Crystal record: Ba2La2Ni4O11 (Cmmm)

The starting structure is that of Ba2Nd2Fe4O11 (Cmmm), with Fe replaced by Ni, and Nd replaced by La.

Method
VASP relaxed the atoms and the lattice in PBE+U, with PBE PAW potentials (O, Ni_pv, Ba_sv_GW, La), a 520 eV cutoff, Gaussian smearing of 0.05 eV, U = 6.2 eV on Ni d and 3×3×6 k-points along the computed cell's own vectors. r2SCAN was run once at that geometry, with no U, from the same starting spins. The spins are collinear and spin–orbit coupling is left out, so no moment has an orbital part. An atom's moment is the part within a sphere round it, so the atoms' moments needn't add up to the cell's. In a test, such moments on V to Ni lay typically 0.2 to 0.4 μB from measured ordered moments. In a test, a search of spin orders like the one below ended with antiparallel spins for three in four known antiferromagnets, and with parallel ones for seven in eight ferromagnets.

Computing times, on virtual CPUs of a shared Intel Xeon server
Method | k-points | Work | Runs | Total CPU time
PBE+U (VASP) | 3×3×6 | 1 cell of 19 atoms, relaxed | 10 | 6 h
r2SCAN (VASP) | 3×3×6 | 1 cell of 19 atoms, fixed geometry | 1 | 54 min
A total includes any relaxation, mostly from another method's geometry, and further runs for band edges, spin states, other properties or references, whose cells and meshes can differ.

In a metal, r2SCAN tends to overstate moments. The PBE+U formation energy is against the pure elements, each relaxed by the same method but with no U on Ni. It includes the fitted corrections of Wang et al. (2021) that the Materials Project uses: −0.687 eV for each O and −2.541 eV for each Ni. In a test on known compounds, such values lay typically 0.05 eV per atom from measured enthalpies, and over 0.18 in one case of ten. It doesn't show whether the crystal is stable against other compounds.

Structure
The crystal is orthorhombic (Cmmm). Its 19-atom cell in fractional coordinates:
a, b, c = 8.753, 8.753, 3.92 Å; α, β, γ = 90°, 90°, 125.77°
O 0.8677 0.6551 0
O 0.3449 0.1323 0
O 0.1323 0.3449 0
O 0.6551 0.8677 0
O 0.0982 0.9018 0.5
O 0.9018 0.0982 0.5
O 0.3845 0.6155 0.5
O 0.6155 0.3845 0.5
O 0.2509 0.7491 0
O 0.7491 0.2509 0
O 0.5 0.5 0
Ni 0.1251 0.8749 0
Ni 0.8749 0.1251 0
Ni 0.3752 0.6248 0
Ni 0.6248 0.3752 0
Ba 0 0.5 0.5
Ba 0.5 0 0.5
La 0.7321 0.7321 0.5
La 0.2679 0.2679 0.5

Spin moments in μB, in the same order of atoms:
PBE+U: −0.14 −0.14 −0.14 −0.14 −0.16 −0.16 −0.17 −0.17 −0.16 −0.16 −0.23 1.48 1.48 1.49 1.49 0.00 0.00 0.01 0.01
r2SCAN: −0.02 −0.02 −0.02 −0.02 −0.04 −0.04 −0.06 −0.06 −0.04 −0.04 −0.06 1.07 1.07 1.10 1.10 0.00 0.00 0.00 0.00

Results
Property | Method and value
Net spin moment of the 19-atom cell | PBE+U gives 4.00 μB, r2SCAN gives 4.00 μB
Formation energy | PBE+U gives −2.220 eV/atom
Volume | PBE+U gives 12.83 Å³ per atom

In PBE+U the state given has parallel spins, and no gap or one of under 0.1 eV. Its spins started with sizes of 1 μB on Ni. The crystal was first relaxed from a start with parallel spins, and two other patterns of signs were then tried at that geometry. The first state is the one given. The nearest other had antiparallel spins that cancel, and lay 108 meV per atom of Ni above it. An order that wasn't tried may lie lower. The relaxation kept the symmetry of the atoms and their starting spins. Any distortions of under 0.02 Å were then averaged out.